Relaxed structures: RuCo2Al3

In RuCo2Al3, one Ru atom in 4 was replaced by Mn or Pt. All runs used one cell of 24 atoms, in which the atoms and the lattice relaxed.

RuCo2Al3 (P4/mmm), relaxed in HSE06:
{"group": "P4/mmm", "cell": {"a": 2.883, "c": 8.575}, "sites": [["Al", "1d", 0.5, 0.5, 0.5], ["Al", "2h", 0.5, 0.5, 0.1711], ["Co", "2g", 0, 0, 0.3396], ["Ru", "1a", 0, 0, 0]]}

Mn substituting for Ru in RuCo2Al3 (P4/mmm), 1 in 4, spin-polarized, relaxed in r2SCAN (doubtful):
{"group": "I4/mmm", "cell": {"a": 5.8, "c": 17.253}, "sites": [["Al", "8f", 0.25, 0.25, 0.25], ["Al", "16m", 0.2438, 0.2438, 0.4112], ["Co", "4e", 0, 0, 0.1667], ["Co", "4e", 0, 0, 0.328], ["Co", "8g", 0, 0.5, 0.1699], ["Mn", "2a", 0, 0, 0], ["Ru", "2b", 0, 0, 0.5], ["Ru", "4c", 0, 0.5, 0]]}

Mn substituting for Ru in RuCo2Al3 (P4/mmm), 1 in 4, spin-polarized, relaxed in PBEsol:
{"group": "I4/mmm", "cell": {"a": 5.754, "c": 17.271}, "sites": [["Al", "8f", 0.25, 0.25, 0.25], ["Al", "16m", 0.2472, 0.2472, 0.4119], ["Co", "4e", 0, 0, 0.1677], ["Co", "4e", 0, 0, 0.329], ["Co", "8g", 0, 0.5, 0.17], ["Mn", "2a", 0, 0, 0], ["Ru", "2b", 0, 0, 0.5], ["Ru", "4c", 0, 0.5, 0]]}

Mn substituting for Ru in RuCo2Al3 (P4/mmm), 1 in 4, spin-polarized, relaxed in HSE06 (doubtful):
{"group": "I4/mmm", "cell": {"a": 5.842, "c": 17.189}, "sites": [["Al", "8f", 0.25, 0.25, 0.25], ["Al", "16m", 0.2394, 0.2394, 0.4102], ["Co", "4e", 0, 0, 0.1645], ["Co", "4e", 0, 0, 0.3272], ["Co", "8g", 0, 0.5, 0.17], ["Mn", "2a", 0, 0, 0], ["Ru", "2b", 0, 0, 0.5], ["Ru", "4c", 0, 0.5, 0]]}

Pt substituting for Ru in RuCo2Al3 (P4/mmm), 1 in 4, relaxed in r2SCAN:
{"group": "I4/mmm", "cell": {"a": 5.792, "c": 17.241}, "sites": [["Al", "8f", 0.25, 0.25, 0.25], ["Al", "16m", 0.2447, 0.2447, 0.4124], ["Co", "4e", 0, 0, 0.1681], ["Co", "4e", 0, 0, 0.3284], ["Co", "8g", 0, 0.5, 0.1698], ["Pt", "2a", 0, 0, 0], ["Ru", "2b", 0, 0, 0.5], ["Ru", "4c", 0, 0.5, 0]]}

Pt substituting for Ru in RuCo2Al3 (P4/mmm), 1 in 4, relaxed in PBEsol:
{"group": "I4/mmm", "cell": {"a": 5.783, "c": 17.233}, "sites": [["Al", "8f", 0.25, 0.25, 0.25], ["Al", "16m", 0.2449, 0.2449, 0.4119], ["Co", "4e", 0, 0, 0.1681], ["Co", "4e", 0, 0, 0.3284], ["Co", "8g", 0, 0.5, 0.1698], ["Pt", "2a", 0, 0, 0], ["Ru", "2b", 0, 0, 0.5], ["Ru", "4c", 0, 0.5, 0]]}

Pt substituting for Ru in RuCo2Al3 (P4/mmm), 1 in 4, relaxed in HSE06:
{"group": "I4/mmm", "cell": {"a": 5.776, "c": 17.153}, "sites": [["Al", "8f", 0.25, 0.25, 0.25], ["Al", "16m", 0.2441, 0.2441, 0.4133], ["Co", "4e", 0, 0, 0.168], ["Co", "4e", 0, 0, 0.3282], ["Co", "8g", 0, 0.5, 0.17], ["Pt", "2a", 0, 0, 0], ["Ru", "2b", 0, 0, 0.5], ["Ru", "4c", 0, 0.5, 0]]}
